Relaxed structures: TaMoN

The amount of Li in TaMoN was varied, by putting it in place of one Mo atom in cells of 48, 24 and 12 atoms. In each cell the atoms and the lattice relaxed.

TaMoN (P4/nmm), relaxed in WC (Quantum ESPRESSO):
{"group": "P4/nmm", "origin": 2, "cell": {"a": 3.072, "c": 7.762}, "sites": [["Mo", "2c", 0.25, 0.25, 0.4033], ["N", "2c", 0.25, 0.25, 0.1247], ["Ta", "2c", 0.25, 0.25, 0.8356]]}

TaMoN (P4/nmm), relaxed in N12 (VASP):
{"group": "P4/nmm", "origin": 2, "cell": {"a": 3.061, "c": 7.741}, "sites": [["Mo", "2c", 0.25, 0.25, 0.4033], ["N", "2c", 0.25, 0.25, 0.125], ["Ta", "2c", 0.25, 0.25, 0.837]]}

Li substituting for Mo in TaMoN (P4/nmm), 6.25% Li, relaxed in r2SCAN (our DFT code):
{"group": "I4mm", "cell": {"a": 8.692, "c": 15.602}, "sites": [["Li", "2a", 0, 0, 0.179], ["Mo", "2a", 0, 0, 0.6726], ["Mo", "4b", 0, 0.5, 0.1734], ["Mo", "8c", 0.248, 0.248, 0.1729], ["Mo", "8d", 0, 0.2498, 0.5767], ["Mo", "8d", 0, 0.2509, 0.0774], ["N", "2a", 0, 0, 0.3127], ["N", "2a", 0, 0, 0.8132], ["N", "4b", 0, 0.5, 0.3143], ["N", "8c", 0.2498, 0.2498, 0.8135], ["N", "8d", 0, 0.2499, 0.9365], ["N", "8d", 0, 0.2504, 0.4362], ["Ta", "2a", 0, 0, 0.4564], ["Ta", "2a", 0, 0, 0.9592], ["Ta", "4b", 0, 0.5, 0.4588], ["Ta", "8c", 0.2494, 0.2494, 0.4586], ["Ta", "8d", 0, 0.2504, 0.2899], ["Ta", "8d", 0, 0.2508, 0.7918]]}

Li substituting for Mo in TaMoN (P4/nmm), 6.25% Li, relaxed in PBEsol (our DFT code):
{"group": "I4mm", "cell": {"a": 8.667, "c": 15.44}, "sites": [["Li", "2a", 0, 0, 0.1797], ["Mo", "2a", 0, 0, 0.6725], ["Mo", "4b", 0, 0.5, 0.1731], ["Mo", "8c", 0.2483, 0.2483, 0.1728], ["Mo", "8d", 0, 0.2498, 0.5769], ["Mo", "8d", 0, 0.25, 0.0773], ["N", "2a", 0, 0, 0.3122], ["N", "2a", 0, 0, 0.8122], ["N", "4b", 0, 0.5, 0.3133], ["N", "8c", 0.25, 0.25, 0.8124], ["N", "8d", 0, 0.2502, 0.9373], ["N", "8d", 0, 0.2504, 0.4373], ["Ta", "2a", 0, 0, 0.4554], ["Ta", "2a", 0, 0, 0.9573], ["Ta", "4b", 0, 0.5, 0.4576], ["Ta", "8c", 0.2497, 0.2497, 0.4572], ["Ta", "8d", 0, 0.25, 0.2914], ["Ta", "8d", 0, 0.2507, 0.7931]]}

Li substituting for Mo in TaMoN (P4/nmm), 6.25% Li, relaxed in N12 (VASP):
{"group": "I4mm", "cell": {"a": 8.652, "c": 15.423}, "sites": [["Li", "2a", 0, 0, 0.1806], ["Mo", "2a", 0, 0, 0.6727], ["Mo", "4b", 0, 0.5, 0.1729], ["Mo", "8c", 0.2476, 0.2476, 0.1729], ["Mo", "8d", 0, 0.2496, 0.0771], ["Mo", "8d", 0, 0.2498, 0.5769], ["N", "2a", 0, 0, 0.3125], ["N", "2a", 0, 0, 0.8123], ["N", "4b", 0, 0.5, 0.3132], ["N", "8c", 0.2499, 0.2499, 0.3124], ["N", "8d", 0, 0.2502, 0.9373], ["N", "8d", 0, 0.2505, 0.4372], ["Ta", "2a", 0, 0, 0.4545], ["Ta", "2a", 0, 0, 0.9567], ["Ta", "4b", 0, 0.5, 0.457], ["Ta", "8c", 0.2495, 0.2495, 0.4563], ["Ta", "8d", 0, 0.2505, 0.2921], ["Ta", "8d", 0, 0.2506, 0.7938]]}

Li substituting for Mo in TaMoN (P4/nmm), 6.25% Li, relaxed in r2SCAN+SOC (our DFT code):
{"group": "I4mm", "cell": {"a": 8.69, "c": 15.604}, "sites": [["Li", "2a", 0, 0, 0.1791], ["Mo", "2a", 0, 0, 0.6727], ["Mo", "4b", 0, 0.5, 0.1735], ["Mo", "8c", 0.248, 0.248, 0.173], ["Mo", "8d", 0, 0.2497, 0.5766], ["Mo", "8d", 0, 0.2509, 0.0774], ["N", "2a", 0, 0, 0.3128], ["N", "2a", 0, 0, 0.8133], ["N", "4b", 0, 0.5, 0.3144], ["N", "8c", 0.2498, 0.2498, 0.8136], ["N", "8d", 0, 0.2499, 0.9364], ["N", "8d", 0, 0.2504, 0.4361], ["Ta", "2a", 0, 0, 0.4564], ["Ta", "2a", 0, 0, 0.9592], ["Ta", "4b", 0, 0.5, 0.4587], ["Ta", "8c", 0.2494, 0.2494, 0.4586], ["Ta", "8d", 0, 0.2503, 0.2899], ["Ta", "8d", 0, 0.2508, 0.7918]]}

Li substituting for Mo in TaMoN (P4/nmm), 6.25% Li, relaxed in HSE06 (our DFT code):
{"group": "I4mm", "cell": {"a": 8.665, "c": 15.505}, "sites": [["Li", "2a", 0, 0, 0.1788], ["Mo", "2a", 0, 0, 0.6722], ["Mo", "4b", 0, 0.5, 0.173], ["Mo", "8c", 0.2478, 0.2478, 0.1726], ["Mo", "8d", 0, 0.2498, 0.577], ["Mo", "8d", 0, 0.2513, 0.0777], ["N", "2a", 0, 0, 0.3127], ["N", "2a", 0, 0, 0.8128], ["N", "4b", 0, 0.5, 0.3139], ["N", "8c", 0.2498, 0.2498, 0.813], ["N", "8d", 0, 0.25, 0.9369], ["N", "8d", 0, 0.2504, 0.4366], ["Ta", "2a", 0, 0, 0.4562], ["Ta", "2a", 0, 0, 0.9593], ["Ta", "4b", 0, 0.5, 0.4586], ["Ta", "8c", 0.2492, 0.2492, 0.4584], ["Ta", "8d", 0, 0.2508, 0.2901], ["Ta", "8d", 0, 0.2511, 0.792]]}

Li substituting for Mo in TaMoN (P4/nmm), 12.5% Li, relaxed in r2SCAN (our DFT code):
{"group": "I4mm", "cell": {"a": 6.137, "c": 15.575}, "sites": [["Li", "2a", 0, 0, 0.3044], ["Mo", "2a", 0, 0, 0.7989], ["Mo", "4b", 0, 0.5, 0.2972], ["Mo", "8c", 0.2495, 0.2495, 0.7022], ["N", "2a", 0, 0, 0.4365], ["N", "2a", 0, 0, 0.9404], ["N", "4b", 0, 0.5, 0.4381], ["N", "8c", 0.2499, 0.2499, 0.0614], ["Ta", "2a", 0, 0, 0.0837], ["Ta", "2a", 0, 0, 0.5821], ["Ta", "4b", 0, 0.5, 0.0834], ["Ta", "8c", 0.2499, 0.2499, 0.9155]]}

Li substituting for Mo in TaMoN (P4/nmm), 12.5% Li, relaxed in PBEsol (our DFT code):
{"group": "I4mm", "cell": {"a": 6.116, "c": 15.435}, "sites": [["Li", "2a", 0, 0, 0.3046], ["Mo", "2a", 0, 0, 0.7989], ["Mo", "4b", 0, 0.5, 0.2972], ["Mo", "8c", 0.25, 0.25, 0.2022], ["N", "2a", 0, 0, 0.436], ["N", "2a", 0, 0, 0.9397], ["N", "4b", 0, 0.5, 0.4373], ["N", "8c", 0.2499, 0.2499, 0.0621], ["Ta", "2a", 0, 0, 0.0825], ["Ta", "2a", 0, 0, 0.5811], ["Ta", "4b", 0, 0.5, 0.0823], ["Ta", "8c", 0.2498, 0.2498, 0.4166]]}

Li substituting for Mo in TaMoN (P4/nmm), 12.5% Li, relaxed in N12 (VASP):
{"group": "I4mm", "cell": {"a": 6.102, "c": 15.43}, "sites": [["Li", "2a", 0, 0, 0.3051], ["Mo", "2a", 0, 0, 0.7988], ["Mo", "4b", 0, 0.5, 0.2974], ["Mo", "8c", 0.2498, 0.2498, 0.202], ["N", "2a", 0, 0, 0.4363], ["N", "2a", 0, 0, 0.9394], ["N", "4b", 0, 0.5, 0.4371], ["N", "8c", 0.2498, 0.2498, 0.0622], ["Ta", "2a", 0, 0, 0.0819], ["Ta", "2a", 0, 0, 0.5804], ["Ta", "4b", 0, 0.5, 0.0814], ["Ta", "8c", 0.2499, 0.2499, 0.4173]]}

Li substituting for Mo in TaMoN (P4/nmm), 12.5% Li, relaxed in r2SCAN+SOC (our DFT code):
{"group": "I4mm", "cell": {"a": 6.135, "c": 15.577}, "sites": [["Li", "2a", 0, 0, 0.3044], ["Mo", "2a", 0, 0, 0.7989], ["Mo", "4b", 0, 0.5, 0.2973], ["Mo", "8c", 0.2496, 0.2496, 0.7022], ["N", "2a", 0, 0, 0.4367], ["N", "2a", 0, 0, 0.9404], ["N", "4b", 0, 0.5, 0.4382], ["N", "8c", 0.25, 0.25, 0.0613], ["Ta", "2a", 0, 0, 0.0837], ["Ta", "2a", 0, 0, 0.5823], ["Ta", "4b", 0, 0.5, 0.0835], ["Ta", "8c", 0.25, 0.25, 0.4155]]}

Li substituting for Mo in TaMoN (P4/nmm), 12.5% Li, relaxed in HSE06 (our DFT code):
{"group": "I4mm", "cell": {"a": 6.117, "c": 15.489}, "sites": [["Li", "2a", 0, 0, 0.3041], ["Mo", "2a", 0, 0, 0.7988], ["Mo", "4b", 0, 0.5, 0.2969], ["Mo", "8c", 0.2485, 0.2485, 0.7026], ["N", "2a", 0, 0, 0.436], ["N", "2a", 0, 0, 0.9403], ["N", "4b", 0, 0.5, 0.4376], ["N", "8c", 0.2497, 0.2497, 0.0617], ["Ta", "2a", 0, 0, 0.0843], ["Ta", "2a", 0, 0, 0.5816], ["Ta", "4b", 0, 0.5, 0.0831], ["Ta", "8c", 0.2492, 0.2492, 0.9156]]}

Li substituting for Mo in TaMoN (P4/nmm), 25% Li, relaxed in r2SCAN (our DFT code):
12
Lattice="-3.0641 3.0641 0 -3.0641 -3.0641 0 3.0641 0 7.7193" pbc="T T T"
N -3.064 -1.532 0.951
N -3.064 1.532 0.951
Ta -4.596 0 1.308
Ta -1.532 0 1.269
Mo -3.064 -1.532 3.139
Mo -3.064 1.532 3.139
Mo -1.532 0 4.568
Li 1.532 0 4.684
Ta 0 -1.532 6.411
Ta 0 1.532 6.411
N 1.532 0 6.723
N -1.532 0 6.759

Li substituting for Mo in TaMoN (P4/nmm), 25% Li, relaxed in PBEsol (our DFT code):
12
Lattice="-3.0535 3.0535 0 -3.0535 -3.0535 0 3.0535 0 7.653" pbc="T T T"
N -3.054 -1.527 0.957
N -3.054 1.527 0.957
Ta -1.527 0 1.235
Ta -4.58 0 1.274
Mo -3.054 -1.527 3.113
Mo -3.054 1.527 3.113
Mo -1.527 0 4.528
Li 1.527 0 4.65
Ta 0 -1.527 6.373
Ta 0 1.527 6.373
N -1.527 0 6.689
N 1.527 0 6.658

Li substituting for Mo in TaMoN (P4/nmm), 25% Li, relaxed in WC (Quantum ESPRESSO):
12
Lattice="-3.0594 3.0594 0 -3.0594 -3.0594 0 3.0594 0 7.6703" pbc="T T T"
N -3.059 -1.53 0.959
N -3.059 1.53 0.959
Ta -1.53 0 1.241
Ta -4.589 0 1.279
Mo -3.059 -1.53 3.12
Mo -3.059 1.53 3.12
Mo -1.53 0 4.538
Li 1.53 0 4.658
Ta 0 -1.53 6.385
Ta 0 1.53 6.385
N -1.53 0 6.704
N 1.53 0 6.674

Li substituting for Mo in TaMoN (P4/nmm), 25% Li, relaxed in N12 (VASP):
12
Lattice="-3.0459 3.0459 0 -3.0459 -3.0459 0 3.0459 0 7.6522" pbc="T T T"
N -3.046 -1.523 0.958
N -3.046 1.523 0.958
Ta -1.523 0 1.218
Ta -4.569 0 1.268
Mo -3.046 -1.523 3.107
Mo -3.046 1.523 3.107
Mo -1.523 0 4.533
Li 1.523 0 4.651
Ta 0 -1.523 6.384
Ta 0 1.523 6.384
N -1.523 0 6.687
N 1.523 0 6.658

Li substituting for Mo in TaMoN (P4/nmm), 25% Li, relaxed in r2SCAN+SOC (our DFT code):
12
Lattice="-3.063 3.063 0 -3.063 -3.063 0 3.063 0 7.7229" pbc="T T T"
N -3.063 -1.532 0.95
N -3.063 1.532 0.95
Ta -4.595 0 1.307
Ta -1.532 0 1.272
Mo -3.063 -1.532 3.14
Mo -3.063 1.532 3.14
Mo -1.532 0 4.57
Li 1.532 0 4.688
Ta 0 -1.532 6.414
Ta 0 1.532 6.414
N 1.532 0 6.73
N -1.532 0 6.763

Li substituting for Mo in TaMoN (P4/nmm), 25% Li, relaxed in HSE06 (our DFT code):
12
Lattice="-3.0568 3.0568 0 -3.0568 -3.0568 0 3.0568 0 7.6664" pbc="T T T"
N -3.057 -1.528 0.953
N -3.057 1.528 0.953
Ta -4.585 0 1.3
Ta -1.528 0 1.257
Mo -3.057 -1.528 3.118
Mo -3.057 1.528 3.118
Mo -1.528 0 4.531
Li 1.528 0 4.645
Ta 0 -1.528 6.374
Ta 0 1.528 6.374
N -1.528 0 6.706
N 1.528 0 6.669
